Relaxed structures: Si2N2O

In Si2N2O, one O atom in 6 was replaced by P, Cl or As. All runs used one cell of 30 atoms, in which the atoms and the lattice relaxed.

As substituting for O in Si2N2O (Cmc21), 1 in 6, spin-polarized, relaxed in PBEsol (VASP):
30
Lattice="-4.5942 2.7734 -4.869 4.5942 2.7734 -4.869 0 -5.4906 -4.8373" pbc="T T T"
O 0 1.78 -10.471
Si -3.04 -0.822 -10.303
Si 3.04 -0.822 -10.303
Si -1.605 1.937 -10.233
Si 1.605 1.937 -10.233
N -2.955 -0.711 -8.579
N 2.955 -0.711 -8.579
N -2.04 2.043 -8.571
N 2.04 2.043 -8.571
As 0 -0.663 -8.197
O 0 3.795 -7.982
Si -1.888 -1.9 -7.836
Si 1.888 -1.9 -7.836
Si -3.048 0.851 -7.803
Si 3.048 0.851 -7.803
Si -1.606 3.536 -7.797
Si 1.606 3.536 -7.797
N -2.518 0.636 -6.162
N 2.518 0.636 -6.162
N -2.168 -2.132 -6.138
N 2.168 -2.132 -6.138
N -2.05 3.397 -6.129
N 2.05 3.397 -6.129
O 0 -3.798 -5.919
O 0 1.643 -5.53
Si -1.62 1.892 -5.372
Si 1.62 1.892 -5.372
N -2.114 2.031 -3.721
N 2.114 2.031 -3.721
O 0 -1.393 -3.028
